Relaxed structures: Co

Films of Co with (001) faces were cut to different thicknesses. Each has the bulk's composition, and bare surfaces. The in-plane lattice was held at the bulk's, and all atoms relaxed.

The (001) surface of Co (Fm-3m), 5.3 Å film, spin-polarized, relaxed in PBE (Quantum ESPRESSO):
3
Lattice="2.4893 0 0 0 2.4893 0 0 0 16.5142" pbc="T T F"
Co 1.245 1.245 6.537
Co 0 0 8.257
Co 1.245 1.245 9.977

The (001) surface of Co (Fm-3m), 12.3 Å film, spin-polarized, relaxed in PBE (Quantum ESPRESSO):
7
Lattice="2.4893 0 0 0 2.4893 0 0 0 23.5426" pbc="T T F"
Co 1.245 1.245 6.544
Co 0 0 8.235
Co 1.245 1.245 10.015
Co 0 0 11.771
Co 1.245 1.245 13.527
Co 0 0 15.307
Co 1.245 1.245 16.999

The (001) surface of Co (Fm-3m), 15.8 Å film, spin-polarized, relaxed in PBE (Quantum ESPRESSO):
9
Lattice="2.4893 0 0 0 2.4893 0 0 0 27.0568" pbc="T T F"
Co 1.245 1.245 6.54
Co 0 0 8.23
Co 1.245 1.245 10.012
Co 0 0 11.768
Co 1.245 1.245 13.528
Co 0 0 15.288
Co 1.245 1.245 17.045
Co 0 0 18.827
Co 1.245 1.245 20.517
